Relaxed structures: W5Mo4

Films of W5Mo4 were cut with (100), (110) or (101) faces. Each has the bulk's composition, and bare surfaces. Indices refer to the conventional cell of the ordered crystal (I4/mmm). On the cubic axes of the simpler crystal in which Mo and W aren't told apart, (100) is of the type {100}, (110) is of the type {110} and (101) is of the type {310}. The in-plane lattice was held at the bulk's, and all atoms relaxed.

The (100) surface of W5Mo4 (I4/mmm), 14.1 Å film, relaxed in r2SCAN:
27
Lattice="3.1649 0 0 0 9.4768 0 0 0 25.5761" pbc="T T F"
Mo 0 0 6.638
W 0 3.171 6.642
W 0 6.306 6.642
Mo 1.582 1.579 8.011
W 1.582 4.738 8.043
Mo 1.582 7.898 8.011
Mo 0 0 9.639
W 0 3.16 9.649
W 0 6.316 9.649
W 1.582 1.578 11.21
Mo 1.582 4.738 11.217
W 1.582 7.899 11.21
W 0 0 12.788
Mo 0 3.16 12.788
Mo 0 6.316 12.788
W 1.582 1.578 14.366
Mo 1.582 4.738 14.359
W 1.582 7.899 14.366
Mo 0 0 15.937
W 0 3.16 15.927
W 0 6.316 15.927
W 1.582 4.738 17.533
Mo 1.582 1.579 17.565
Mo 1.582 7.898 17.565
Mo 0 0 18.938
W 0 3.171 18.934
W 0 6.306 18.934

The (100) surface of W5Mo4 (I4/mmm), 14.1 Å film, relaxed in PBEsol:
27
Lattice="3.1472 0 0 0 9.4249 0 0 0 25.5761" pbc="T T F"
Mo 0 0 6.669
W 0 3.142 6.665
W 0 6.283 6.665
Mo 1.574 1.567 8.041
Mo 1.574 7.858 8.041
W 1.574 4.712 8.063
Mo 0 0 9.651
W 0 3.143 9.66
W 0 6.282 9.66
W 1.574 1.571 11.22
Mo 1.574 4.712 11.227
W 1.574 7.854 11.22
W 0 0 12.788
Mo 0 3.146 12.788
Mo 0 6.279 12.788
Mo 1.574 4.712 14.349
W 1.574 1.571 14.356
W 1.574 7.854 14.356
Mo 0 0 15.925
W 0 3.143 15.916
W 0 6.282 15.916
Mo 1.574 1.567 17.536
W 1.574 4.712 17.514
Mo 1.574 7.858 17.536
Mo 0 0 18.907
W 0 3.142 18.911
W 0 6.283 18.911

The (110) surface of W5Mo4 (I4/mmm), 13.3 Å film, relaxed in r2SCAN:
18
Lattice="3.1649 0 0 -1.5825 6.7011 0 0 0 24.1175" pbc="T T F"
W 0 0 6.559
Mo 1.582 2.218 6.552
Mo 0 4.483 6.552
W 1.582 0 8.704
W 0 2.235 8.691
W 1.582 4.466 8.691
W 0 0 10.942
Mo 1.582 2.235 10.941
Mo 0 4.466 10.941
W 1.582 0 13.176
Mo 0 2.235 13.176
Mo 1.582 4.466 13.176
W 0 0 15.414
W 1.582 2.235 15.427
W 0 4.466 15.427
W 1.582 0 17.559
Mo 0 2.218 17.565
Mo 1.582 4.483 17.565

The (110) surface of W5Mo4 (I4/mmm), 13.3 Å film, relaxed in PBEsol:
18
Lattice="3.1472 0 0 -1.5736 6.6644 0 0 0 24.1175" pbc="T T F"
W 0 0 6.585
Mo 1.574 2.209 6.584
Mo 0 4.455 6.584
W 1.574 0 8.723
W 0 2.223 8.712
W 1.574 4.441 8.712
W 0 0 10.949
Mo 1.574 2.225 10.949
Mo 0 4.44 10.949
W 1.574 0 13.168
Mo 0 2.225 13.169
Mo 1.574 4.44 13.169
W 0 0 15.395
W 1.574 2.223 15.406
W 0 4.441 15.406
W 1.574 0 17.533
Mo 0 2.209 17.534
Mo 1.574 4.455 17.534

The (101) surface of W5Mo4 (I4/mmm), 11.9 Å film, relaxed in r2SCAN:
36
Lattice="6.8854 -0.0007 0 -0.363 6.8758 0 0 0 23.9344" pbc="T T F"
W 1.753 0.477 6.683
Mo 3.917 2.815 6.658
W 6.139 5.099 6.683
W 6.188 0.661 7.504
Mo 1.49 2.926 7.452
Mo 3.679 5.234 7.452
Mo 1.092 5.496 8.446
W 3.625 0.913 8.453
W 5.801 3.207 8.453
W 1.075 1.154 9.485
Mo 3.252 3.447 9.473
W 5.426 5.741 9.485
W 5.423 1.387 10.467
Mo 0.716 3.677 10.458
Mo 2.888 5.966 10.458
W 2.896 1.607 11.468
W 5.07 3.898 11.468
Mo 0.358 6.192 11.47
W 0.366 1.83 12.466
Mo 2.541 4.121 12.464
W 4.714 6.413 12.466
W 4.725 2.049 13.468
Mo 0.011 4.346 13.476
Mo 2.183 6.635 13.476
W 2.187 2.282 14.449
W 4.358 4.571 14.449
Mo -0.353 6.866 14.461
W 4.346 0.229 15.482
W 6.523 2.523 15.482
Mo 1.807 4.817 15.488
W 3.959 2.775 16.431
Mo 1.773 0.511 16.482
Mo 6.106 5.078 16.482
Mo 6.231 0.621 17.276
W 1.509 2.96 17.251
W 3.646 5.213 17.251

The (101) surface of W5Mo4 (I4/mmm), 11.9 Å film, relaxed in PBEsol:
36
Lattice="6.8477 -0.0007 0 -0.361 6.8382 0 0 0 23.9344" pbc="T T F"
W 1.751 0.472 6.709
Mo 3.902 2.794 6.692
W 6.107 5.064 6.709
W 6.15 0.661 7.516
Mo 1.477 2.919 7.473
Mo 3.65 5.209 7.473
W 3.607 0.904 8.476
W 5.774 3.188 8.476
Mo 1.091 5.46 8.472
W 1.072 1.147 9.495
Mo 3.234 3.428 9.485
W 5.398 5.707 9.495
W 5.394 1.378 10.474
Mo 0.714 3.659 10.467
Mo 2.87 5.932 10.467
W 2.879 1.597 11.472
W 5.043 3.878 11.472
Mo 0.358 6.157 11.475
W 0.365 1.821 12.462
Mo 2.526 4.1 12.459
W 4.688 6.377 12.462
W 4.698 2.039 13.46
Mo 0.013 4.324 13.467
Mo 2.169 6.597 13.467
W 2.172 2.271 14.44
W 4.333 4.549 14.44
Mo -0.35 6.828 14.449
W 4.318 0.229 15.459
W 6.485 2.513 15.459
Mo 1.792 4.796 15.462
W 3.942 2.756 16.419
Mo 1.767 0.499 16.462
Mo 6.081 5.047 16.462
Mo 6.19 0.623 17.242
W 1.494 2.946 17.226
W 3.624 5.191 17.226
